Computed properties of Sn2ZnO3 (P4/nmm)

The starting structure is that of SnO (P4/nmm), with 1/3 of the Sn replaced by Zn in one ordered arrangement.

VASP relaxed the cell in rev-vdW-DF2, with PBE PAW potentials (O, Zn, Sn_d), a 520 eV cutoff, Gaussian smearing of 0.1 eV.

Computing times, on virtual CPUs of a shared server
Method | k-points | One run
rev-vdW-DF2 (VASP) | 8×8×2 | 2.3 min on 6 CPUs
r2SCAN+rVV10 (VASP) | 8×8×2 | 10 min on 8 CPUs
One run is the wall time to compute the 12-atom cell from scratch, at fixed geometry with those k-points, plus any analysis of its bands, orbitals and charges, which differs between methods.

A machine-learned potential finds that this structure, once disturbed, distorts and gains at least 30 meV per atom.

Formation energy (eV/atom): rev-vdW-DF2 gives −1.350
Volume per atom (Å³): rev-vdW-DF2 gives 17.31

It has no band gap in rev-vdW-DF2.

The crystal is tetragonal, P4/nmm (No. 129, origin choice 1), with a = 3.904 Å, c = 13.624 Å. Its sites are O 2a (0, 0, 0), 4f (0, 0, 0.3251); Zn 2c (1/2, 0, 0.0331); Sn 2c (1/2, 0, 0.2422), 2c (0, 1/2, 0.4098). Zn has 4 O at 2.00 Å; Sn has 4 O at 2.26 to 2.27 Å.